Tetragonal Zr3Sc3Ru2Pt4 from first principles

Zr3Sc3Ru2Pt4 was modelled from Sc3RuPt2 (P4/mmm) by replacing 50% of the Sc by Zr in an ordered pattern.

r2SCAN: meta-GGA DFT (our DFT code), gave the structure
HSE06: hybrid DFT (our DFT code), relaxed for itself
PBEsol: plane-wave DFT (our DFT code), relaxed for itself
MACE-MPA-0: machine-learned potential, relaxed for itself

Computing times, on virtual CPUs of a shared AMD EPYC server
Method | k-points | One run
r2SCAN (our DFT code) | 7×7×7 | 71 s on 1 CPU
r2SCAN (VASP) | 7×7×7 | not given
PBEsol (our DFT code) | 7×7×7 | 50 s on 1 CPU
r2SCAN+D3(BJ)+SOC (our DFT code) | 7×7×7 | 86 s on 2 CPUs
HSE06 (our DFT code) | 7×7×7 | 35 s on 16 CPUs
MACE-MPA-0 | n/a | under 1 s on 1 CPU
One run is the wall time to compute the 12-atom cell from scratch, at fixed geometry with those k-points, plus any analysis of its bands, orbitals and charges, which differs between methods.

HSE06 tends to make a metal's bands too wide and its moments too large, so a GGA is often nearer to measurement. The density of states is a broadened average over interpolated bands, and can be 20% or more from the value at the Fermi level itself.

The crystal is tetragonal (I4/mmm). Its primitive cell in extended XYZ format, in Å:
12
Lattice="-3.2607 3.2607 0 -3.2607 -3.2607 0 3.2607 0 10.0129" pbc="T T T"
Zr 0 0 0
Zr -3.261 0 3.422
Zr 0 0 6.591
Sc -3.261 0 0
Sc 0 0 3.388
Sc -3.261 0 6.625
Ru -1.63 -1.63 5.006
Ru -1.63 1.63 5.006
Pt -1.63 -1.63 1.715
Pt -1.63 1.63 1.715
Pt -1.63 -1.63 8.298
Pt -1.63 1.63 8.298

Property | Method and value
Formation energy (eV/atom) | r2SCAN gives −1.033, HSE06 gives −1.116, PBEsol gives −0.938, MACE-MPA-0 gives −0.953
Volume per atom (Å³) | r2SCAN gives 17.74, HSE06 gives 17.69, PBEsol gives 17.31, MACE-MPA-0 gives 18.08
Bulk modulus (GPa) | PBEsol gives 171, MACE-MPA-0 gives 151
Density of states within 0.4 eV of E_F (states/eV per atom) | r2SCAN gives 0.59, HSE06 gives 0.47, PBEsol gives 0.64

It has no band gap in r2SCAN. It has none in HSE06 either.

At 0 K, PBEsol finds no imaginary vibration at the zone centre, though HSE06 finds it unstable, with imaginary vibration at the zone centre (down to 45i cm⁻¹).